Relaxed structures: CaCuO2

One point defect at a time was put into CaCuO2: O vacancy; Ca vacancy. The perfect cell has 32 atoms. Its lattice was held, and the atoms relaxed.

A neutral O vacancy in CaCuO2 (P4/mmm), 32-atom cell, relaxed in PBEsol (VASP):
{"group": "Immm", "cell": {"a": 7.648, "b": 7.648, "c": 12.614}, "sites": [["Ca", "8m", 0.2368, 0, 0.3702], ["Ca", "8m", 0.2476, 0, 0.1241], ["Cu", "4g", 0, 0.2571, 0], ["Cu", "4h", 0, 0.2471, 0.5], ["Cu", "8l", 0, 0.2519, 0.2451], ["O", "2a", 0, 0, 0], ["O", "2b", 0, 0.5, 0.5], ["O", "2c", 0, 0, 0.5], ["O", "4i", 0, 0, 0.2478], ["O", "4j", 0, 0.5, 0.2394], ["O", "8k", 0.25, 0.25, 0.25], ["O", "8n", 0.2424, 0.2657, 0]]}

A neutral Ca vacancy in CaCuO2 (P4/mmm), 32-atom cell, relaxed in PBEsol (VASP):
{"group": "I4/mmm", "cell": {"a": 7.648, "c": 12.614}, "sites": [["Ca", "2a", 0, 0, 0], ["Ca", "4c", 0, 0.5, 0], ["Ca", "4d", 0, 0.5, 0.25], ["Ca", "4e", 0, 0, 0.2607], ["Cu", "16m", 0.2464, 0.2464, 0.3826], ["O", "16n", 0, 0.2469, 0.1219], ["O", "16n", 0, 0.2622, 0.3669]]}
